Relaxed structures: W2Nb2C3

In W2Nb2C3, every W atom was replaced by Ti, V or Hf. Each began in the structure of W2Nb2C3, and the atoms and the lattice relaxed within its symmetry.

Ti2Nb2C3 (C2/m), relaxed in PBEsol (VASP):
{"group": "C2/m", "cell": {"a": 10.108, "b": 3.093, "c": 5.342, "beta": 99.4}, "sites": [["C", "2a", 0, 0, 0], ["C", "4i", 0.2497, 0, 0.7533], ["Nb", "4i", 0.1311, 0, 0.3667], ["Ti", "4i", 0.1264, 0.5, 0.8891]]}

V2Nb2C3 (C2/m), relaxed in r2SCAN (VASP):
{"group": "C2/m", "cell": {"a": 9.844, "b": 3.025, "c": 5.31, "beta": 98.22}, "sites": [["C", "2a", 0, 0, 0], ["C", "4i", 0.2496, 0, 0.7607], ["Nb", "4i", 0.1259, 0, 0.3714], ["V", "4i", 0.1292, 0.5, 0.8971]]}

V2Nb2C3 (C2/m), relaxed in PBEsol (VASP):
{"group": "C2/m", "cell": {"a": 9.767, "b": 3.004, "c": 5.274, "beta": 98.2}, "sites": [["C", "2a", 0, 0, 0], ["C", "4i", 0.2488, 0, 0.7604], ["Nb", "4i", 0.1262, 0, 0.3718], ["V", "4i", 0.1291, 0.5, 0.8976]]}

Ti2Nb2C3 (C2/m), held on the lattice of W2Nb2C3, relaxed in r2SCAN (VASP):
{"group": "C2/m", "cell": {"a": 10.15, "b": 3.095, "c": 5.388, "beta": 98.49}, "sites": [["C", "2a", 0, 0, 0], ["C", "4i", 0.2492, 0.5, 0.2477], ["Nb", "4i", 0.1299, 0, 0.3686], ["Ti", "4i", 0.127, 0.5, 0.8907]]}

Ti2Nb2C3 (C2/m), held on the lattice of W2Nb2C3, relaxed in PBEsol (VASP):
{"group": "C2/m", "cell": {"a": 10.098, "b": 3.08, "c": 5.35, "beta": 98.63}, "sites": [["C", "2a", 0, 0, 0], ["C", "4i", 0.25, 0, 0.7525], ["Nb", "4i", 0.1303, 0, 0.3682], ["Ti", "4i", 0.1269, 0.5, 0.8906]]}
